Crystal record: SrCaW2Se6 (P4/mmm)

SrCaW2Se6 was modelled from SrCaMo2O6 (P4/mmm; itself made from SrMoO3 by substitution) by replacing Mo by W, then replacing O by Se.

Quantum ESPRESSO relaxed the cell in PBEsol, with GBRV 1.5 ultrasoft PBEsol pseudopotentials, cutoffs of 50 Ry for the orbitals and 400 Ry for the density, and Gaussian smearing of 0.1 eV. A copy was also relaxed with the machine-learned potential PET-OMAD-S.

Computing times, on virtual CPUs of a shared server
Method | k-points | One run
PBEsol (Quantum ESPRESSO) | 7×7×3 | 2.8 min on 6 CPUs
PET-OMAD-S | n/a | under 1 s on 1 CPU
One run is the wall time to compute the 10-atom cell from scratch, at fixed geometry with those k-points, plus any analysis of its bands, orbitals and charges, which differs between methods.

A machine-learned potential finds that this structure, once disturbed, distorts and gains at least 245 meV per atom. The density of states is a broadened average over interpolated bands, and can be 20% or more from the value at the Fermi level itself. The orbitals' densities at the program's own Fermi level add up to more than the PBEsol density of states. Two such values in three are over 10% too low, and some by half.

The crystal is tetragonal, P4/mmm (No. 123), with a = 4.914 Å, c = 9.995 Å. Its sites are Se 1a (0, 0, 0), 4i (0, 1/2, 0.267), 1b (0, 0, 1/2); Ca 1d (1/2, 1/2, 1/2); Sr 1c (1/2, 1/2, 0); W 2g (0, 0, 0.234).

Property | Method and value
Formation energy (eV/atom) | PBEsol gives −0.525
Volume per atom (Å³) | PBEsol gives 24.13, PET-OMAD-S gives 24.08
Density of states at E_F (states/eV per atom) | PBEsol gives 0.40

It has no band gap in PBEsol, and the states at the Fermi level are mainly W d and Se p.

At 0 K, PET-OMAD-S finds it unstable, with imaginary vibration at the zone centre (down to 95i cm⁻¹).